Ca5ZnPb3 (P63/mcm)

The starting structure is a calculated one from the Materials Cloud three-dimensional crystals database, as copied in the data set Massive Atomic Diversity.

How was it computed?
We optimised the atoms and lattice with plane-wave r2SCAN in our DFT code, keeping the symmetry. We then ran the hybrid HSE06 (our DFT code) on the result. For comparison we relaxed it with PBEsol (our DFT code) and the machine-learned potential PET-OMAD-S.

Computing times, on virtual CPUs of a shared AMD EPYC server
Method | k-points | One run
r2SCAN (our DFT code) | 4×4×5 | 63 s on 2 CPUs
r2SCAN (VASP) | 4×4×5 | not given
PBEsol (our DFT code) | 4×4×5 | 65 s on 1 CPU
r2SCAN+SOC (our DFT code) | 4×4×5 | 66 s on 4 CPUs
HSE06 (our DFT code) | 4×4×5 | 72 s on 12 CPUs
HSE03 (our DFT code) | 4×4×5 | 92 s on 12 CPUs
PET-OMAD-S | n/a | under 1 s on 1 CPU
One run is the wall time to compute the 18-atom cell from scratch, at fixed geometry with those k-points, plus any analysis of its bands, orbitals and charges, which differs between methods.

HSE06 tends to make a metal's bands too wide and its moments too large, so a GGA is often nearer to measurement. The density of states is a broadened average over interpolated bands, and can be 20% or more from the value at the Fermi level itself.

Where are the atoms?
data_Ca5ZnPb3
_symmetry_space_group_name_H-M 'P63/mcm'
_symmetry_Int_Tables_number 193
_cell_length_a 9.479
_cell_length_b 9.479
_cell_length_c 6.87
_cell_angle_alpha 90
_cell_angle_beta 90
_cell_angle_gamma 120
loop_
_atom_site_label
_atom_site_fract_x
_atom_site_fract_y
_atom_site_fract_z
Ca1 0.3333 0.6667 0
Ca2 0 0.2716 0.25
Zn1 0 0 0
Pb1 0 0.6151 0.25

What does the calculation predict?
Property | r2SCAN | HSE06 | PBEsol | PET-OMAD-S
Formation energy (eV/atom) | −0.594 | n/a | −0.507 | −0.519
Volume per atom (Å³) | 29.69 | n/a | 28.77 | 28.75
Density of states within 0.4 eV of E_F (states/eV per atom) | 0.55 | 0.48 | 0.60 | n/a
Highest phonon at Γ (cm⁻¹) | n/a | n/a | 229 | 222

It has no band gap in r2SCAN. It has none in HSE06 or HSE03 either.

What is known of its stability?
At 0 K, PBEsol finds it unstable, with imaginary vibration at the zone centre (down to 45i cm⁻¹).